Relaxed structures: MgZn7O8

One point defect at a time was put into MgZn7O8: O vacancy (site 2 of 8); O vacancy (site 4 of 8). The perfect cell has 48 atoms. Its lattice was held, and the atoms relaxed.

MgZn7O8 (R3m), relaxed in HSE06:
{"group": "R3m", "cell": {"a": 3.231, "c": 63.248}, "sites": [["Mg", "3a", 0, 0, 0.2503], ["O", "3a", 0, 0, 0.0937], ["O", "3a", 0, 0, 0.2191], ["O", "3a", 0, 0, 0.3436], ["O", "3a", 0, 0, 0.4688], ["O", "3a", 0, 0, 0.5935], ["O", "3a", 0, 0, 0.7187], ["O", "3a", 0, 0, 0.8438], ["O", "3a", 0, 0, 0.9686], ["Zn", "3a", 0, 0, 0.125], ["Zn", "3a", 0, 0, 0.3749], ["Zn", "3a", 0, 0, 0.5001], ["Zn", "3a", 0, 0, 0.6247], ["Zn", "3a", 0, 0, 0.75], ["Zn", "3a", 0, 0, 0.8751], ["Zn", "3a", 0, 0, 0.9999]]}

A neutral O vacancy (site 2 of 8) in MgZn7O8 (R3m), 48-atom cell, relaxed in HSE06:
47
Lattice="-4.8471 2.7985 0 0 -5.597 0 1.6157 0.9328 21.0825" pbc="T T T"
Zn -1.616 -2.785 0.049
Zn -3.244 -0.007 0.049
Zn -4.835 2.792 0.049
O -0.016 -3.74 0.719
O -1.616 -0.915 0.719
O -3.216 1.857 0.719
Zn -0.108 -3.794 2.7
Zn -1.616 -0.808 2.7
Zn -3.123 1.803 2.7
O -3.231 -1.866 3.264
O 0 -1.866 3.264
Zn -1.616 0.933 5.039
Zn -3.231 -1.866 5.249
Zn 0 -1.866 5.249
O -1.616 -2.836 5.867
O -3.199 0.019 5.867
O -0.032 0.019 5.867
Zn -1.616 -2.814 7.854
Zn -3.218 0.008 7.854
Zn -0.014 0.008 7.854
O 0.009 -3.726 8.529
O -1.616 -0.943 8.529
O -3.24 1.871 8.529
Zn 0.002 -3.73 10.515
Zn -1.616 -0.935 10.515
Zn -3.234 1.867 10.515
O -3.231 -1.866 11.191
O 0 -1.866 11.191
O -1.616 0.933 11.185
Zn -3.231 -1.866 13.174
Zn 0 -1.865 13.174
Zn -1.616 0.933 13.17
O -1.615 -2.799 13.864
O -3.231 0 13.864
O -0.001 0.001 13.864
Mg -1.615 -2.799 15.845
Mg -3.232 0 15.845
Mg 0 0.001 15.845
O 0 -3.731 16.484
O -1.616 -0.933 16.479
O -3.232 1.866 16.479
Zn 0 -3.731 18.471
Zn -1.616 -0.933 18.463
Zn -3.231 1.866 18.463
O -3.229 -1.867 19.146
O 0 -1.863 19.146
O -1.618 0.931 19.146

A neutral O vacancy (site 2 of 8) in MgZn7O8 (R3m), 48-atom cell, relaxed in PBEsol:
47
Lattice="-4.8305 2.7889 0 0 -5.5778 0 1.6102 0.9296 20.9848" pbc="T T T"
Zn -1.61 -2.769 0.075
Zn -3.238 -0.01 0.074
Zn -4.813 2.779 0.075
O -0.02 -3.73 0.743
O -1.61 -0.906 0.743
O -3.2 1.847 0.743
Zn -0.137 -3.798 2.716
Zn -1.61 -0.771 2.717
Zn -3.083 1.78 2.717
O -3.22 -1.859 3.242
O 0 -1.859 3.242
Zn -1.61 0.93 4.942
Zn -3.22 -1.859 5.221
Zn 0 -1.859 5.221
O -1.61 -2.841 5.815
O -3.175 0.026 5.815
O -0.045 0.026 5.815
Zn -1.61 -2.81 7.796
Zn -3.202 0.01 7.796
Zn -0.018 0.01 7.796
O 0.012 -3.711 8.469
O -1.61 -0.944 8.469
O -3.233 1.866 8.469
Zn 0.003 -3.717 10.449
Zn -1.61 -0.933 10.449
Zn -3.223 1.861 10.449
O -3.22 -1.859 11.125
O 0 -1.859 11.125
O -1.61 0.93 11.116
Zn -3.22 -1.859 13.101
Zn 0 -1.859 13.101
Zn -1.611 0.929 13.094
O -1.61 -2.79 13.79
O -3.22 0 13.79
O -0.001 0.001 13.79
Mg -1.609 -2.79 15.78
Mg -3.221 0 15.78
Mg 0 0.002 15.78
O 0 -3.718 16.428
O -1.61 -0.93 16.42
O -3.22 1.859 16.42
Zn 0 -3.718 18.407
Zn -1.61 -0.93 18.395
Zn -3.22 1.859 18.395
O -3.217 -1.861 19.081
O 0 -1.855 19.081
O -1.614 0.928 19.081

A neutral O vacancy (site 2 of 8) in MgZn7O8 (R3m), 48-atom cell, relaxed in r2SCAN:
47
Lattice="-4.8322 2.7899 0 0 -5.5797 0 1.6107 0.93 21.0053" pbc="T T T"
Zn -1.611 -2.77 0.069
Zn -3.238 -0.01 0.068
Zn -4.815 2.78 0.069
O -0.02 -3.731 0.739
O -1.611 -0.907 0.739
O -3.202 1.849 0.739
Zn -0.135 -3.798 2.714
Zn -1.611 -0.775 2.714
Zn -3.087 1.782 2.714
O -3.222 -1.86 3.247
O 0 -1.86 3.247
Zn -1.611 0.93 4.953
Zn -3.222 -1.86 5.229
Zn 0 -1.86 5.229
O -1.611 -2.841 5.826
O -3.177 0.025 5.826
O -0.044 0.025 5.826
Zn -1.611 -2.811 7.808
Zn -3.203 0.01 7.808
Zn -0.018 0.01 7.808
O 0.012 -3.713 8.482
O -1.611 -0.944 8.482
O -3.234 1.867 8.482
Zn 0.003 -3.718 10.463
Zn -1.611 -0.933 10.463
Zn -3.225 1.862 10.463
O -3.221 -1.86 11.14
O 0 -1.86 11.14
O -1.611 0.93 11.132
Zn -3.221 -1.86 13.117
Zn 0 -1.859 13.117
Zn -1.611 0.93 13.111
O -1.61 -2.791 13.81
O -3.221 0 13.81
O -0.001 0.001 13.81
Mg -1.61 -2.791 15.793
Mg -3.222 0 15.793
Mg 0 0.001 15.793
O 0 -3.72 16.437
O -1.611 -0.93 16.429
O -3.222 1.86 16.429
Zn 0 -3.72 18.42
Zn -1.611 -0.93 18.408
Zn -3.222 1.86 18.408
O -3.218 -1.862 19.094
O 0 -1.856 19.094
O -1.614 0.928 19.094

A neutral O vacancy (site 4 of 8) in MgZn7O8 (R3m), 48-atom cell, relaxed in HSE06:
47
Lattice="-4.8471 2.7985 0 0 -5.597 0 1.6157 0.9328 21.0825" pbc="T T T"
Zn -1.616 -2.799 0.006
Zn -3.232 0.001 0.006
Zn -4.846 2.798 0.006
O 0 -3.731 0.677
O -1.616 -0.933 0.677
O -3.231 1.866 0.683
Zn 0 -3.731 2.663
Zn -1.616 -0.933 2.663
Zn -3.231 1.866 2.672
O -3.231 -1.863 3.34
O -0.003 -1.867 3.34
O -1.613 0.931 3.34
Zn -3.232 -1.852 5.326
Zn -0.012 -1.873 5.326
Zn -1.604 0.926 5.326
O -1.631 -2.808 5.996
O -3.232 0.018 5.996
O 0.015 -0.009 5.996
Zn -1.724 -2.861 7.977
Zn 0.108 -0.062 7.977
Zn -3.231 0.125 7.977
O 0 -3.731 8.541
O -1.616 -0.933 8.541
Zn -3.231 1.866 10.316
Zn 0 -3.731 10.526
Zn -1.616 -0.933 10.526
O -3.231 -1.903 11.143
O 0.032 -1.847 11.143
O -1.648 0.951 11.143
Zn -3.231 -1.881 13.129
Zn 0.014 -1.858 13.129
Zn -1.629 0.941 13.129
O -1.607 -2.794 13.821
O -3.231 -0.01 13.821
O -0.008 0.005 13.821
Mg -1.614 -2.797 15.802
Mg -3.231 -0.002 15.802
Mg -0.002 0.001 15.802
O 0 -3.731 16.439
O -1.616 -0.933 16.439
O -3.231 1.866 16.433
Zn 0 -3.731 18.423
Zn -1.616 -0.932 18.423
Zn -3.232 1.866 18.42
O -3.231 -1.867 19.102
O 0 -1.865 19.102
O -1.616 0.934 19.102

A neutral O vacancy (site 4 of 8) in MgZn7O8 (R3m), 48-atom cell, relaxed in PBEsol:
47
Lattice="-4.8305 2.7889 0 0 -5.5778 0 1.6102 0.9296 20.9848" pbc="T T T"
Zn -1.612 -2.79 0.016
Zn -3.221 0.002 0.016
Zn -4.829 2.787 0.016
O 0 -3.719 0.686
O -1.61 -0.929 0.686
O -3.22 1.859 0.695
Zn 0 -3.719 2.663
Zn -1.61 -0.93 2.663
Zn -3.22 1.859 2.677
O -3.22 -1.855 3.342
O -0.004 -1.861 3.342
O -1.606 0.928 3.342
Zn -0.017 -1.869 5.32
Zn -3.22 -1.839 5.32
Zn -1.593 0.92 5.32
O -1.631 -2.801 5.99
O -3.22 0.024 5.99
O 0.021 -0.012 5.99
Zn -1.747 -2.868 7.963
Zn 0.138 -0.079 7.963
Zn -3.22 0.159 7.963
O 0 -3.719 8.488
O -1.61 -0.929 8.488
Zn -3.22 1.859 10.189
Zn 0 -3.719 10.468
Zn -1.61 -0.93 10.468
O -3.22 -1.911 11.061
O 0.045 -1.833 11.061
O -1.655 0.956 11.061
Zn -3.22 -1.881 13.039
Zn 0.018 -1.849 13.039
Zn -1.629 0.94 13.039
O -1.598 -2.782 13.731
O -3.22 -0.014 13.731
O -0.012 0.007 13.731
Mg -1.608 -2.787 15.722
Mg -3.221 -0.003 15.722
Mg -0.003 0.001 15.722
O 0 -3.719 16.366
O -1.61 -0.93 16.366
O -3.221 1.859 16.358
Zn 0 -3.719 18.342
Zn -1.61 -0.929 18.342
Zn -3.221 1.859 18.336
O -3.22 -1.861 19.022
O 0 -1.859 19.022
O -1.611 0.931 19.022

A neutral O vacancy (site 4 of 8) in MgZn7O8 (R3m), 48-atom cell, relaxed in r2SCAN:
47
Lattice="-4.8322 2.7899 0 0 -5.5797 0 1.6107 0.93 21.0053" pbc="T T T"
Zn -1.612 -2.791 0.012
Zn -3.222 0.002 0.012
Zn -4.83 2.788 0.012
O 0 -3.72 0.684
O -1.611 -0.93 0.684
O -3.221 1.86 0.693
Zn 0 -3.72 2.662
Zn -1.611 -0.93 2.662
Zn -3.221 1.86 2.676
O -3.221 -1.856 3.342
O -0.004 -1.862 3.342
O -1.607 0.928 3.342
Zn -0.017 -1.87 5.322
Zn -3.221 -1.84 5.322
Zn -1.594 0.92 5.322
O -1.63 -2.801 5.993
O -3.221 0.023 5.993
O 0.02 -0.011 5.993
Zn -1.745 -2.868 7.968
Zn 0.135 -0.078 7.968
Zn -3.221 0.156 7.968
O 0 -3.72 8.501
O -1.611 -0.93 8.501
Zn -3.221 1.86 10.207
Zn 0 -3.72 10.483
Zn -1.611 -0.93 10.483
O -3.221 -1.911 11.08
O 0.044 -1.835 11.08
O -1.655 0.955 11.08
Zn -3.221 -1.881 13.059
Zn 0.018 -1.85 13.059
Zn -1.629 0.94 13.059
O -1.599 -2.783 13.754
O -3.221 -0.014 13.753
O -0.012 0.007 13.753
Mg -1.608 -2.788 15.737
Mg -3.222 -0.003 15.737
Mg -0.003 0.002 15.737
O 0 -3.72 16.378
O -1.611 -0.93 16.378
O -3.222 1.86 16.37
Zn 0 -3.72 18.357
Zn -1.611 -0.929 18.357
Zn -3.222 1.86 18.352
O -3.221 -1.861 19.037
O 0 -1.86 19.037
O -1.612 0.931 19.037
